Relaxed structures: CsRbH2I4

In CsRbH2I4, every Rb atom was replaced by Na or K. Each began in the structure of CsRbH2I4, and the atoms and the lattice relaxed within its symmetry.

CsRbH2I4 (I422), relaxed in vdW-DF-cx (SIESTA):
{"group": "I422", "cell": {"a": 8.166, "c": 9.271}, "sites": [["Cs", "2a", 0, 0, 0], ["H", "4d", 0, 0.5, 0.25], ["I", "8j", 0.1675, 0.3325, 0.75], ["Rb", "2b", 0, 0, 0.5]]}

CsNaH2I4 (I422), unstable to distortion according to a learned potential, relaxed in vdW-DF-cx (SIESTA):
{"group": "I422", "cell": {"a": 8.045, "c": 8.777}, "sites": [["Cs", "2a", 0, 0, 0], ["H", "4d", 0, 0.5, 0.25], ["I", "8j", 0.1699, 0.3301, 0.75], ["Na", "2b", 0, 0, 0.5]]}

CsKH2I4 (I422), relaxed in vdW-DF-cx (SIESTA):
{"group": "I422", "cell": {"a": 8.122, "c": 9.094}, "sites": [["Cs", "2a", 0, 0, 0], ["H", "4d", 0, 0.5, 0.25], ["I", "8j", 0.1684, 0.3316, 0.75], ["K", "2b", 0, 0, 0.5]]}

CsKH2I4 (I422), held on the lattice of CsRbH2I4, relaxed in r2SCAN (our DFT code):
{"group": "I422", "cell": {"a": 8.305, "c": 9.456}, "sites": [["Cs", "2a", 0, 0, 0], ["H", "4d", 0, 0.5, 0.25], ["I", "8j", 0.1632, 0.3368, 0.75], ["K", "2b", 0, 0, 0.5]]}

CsKH2I4 (I422), held on the lattice of CsRbH2I4, relaxed in PBEsol (our DFT code):
{"group": "I422", "cell": {"a": 8.109, "c": 9.433}, "sites": [["Cs", "2a", 0, 0, 0], ["H", "4d", 0, 0.5, 0.25], ["I", "8j", 0.1671, 0.3329, 0.75], ["K", "2b", 0, 0, 0.5]]}

CsKH2I4 (I422), held on the lattice of CsRbH2I4, relaxed in vdW-DF-cx (SIESTA):
{"group": "I422", "cell": {"a": 8.167, "c": 9.27}, "sites": [["Cs", "2a", 0, 0, 0], ["H", "4d", 0, 0.5, 0.25], ["I", "8j", 0.1677, 0.3323, 0.75], ["K", "2b", 0, 0, 0.5]]}
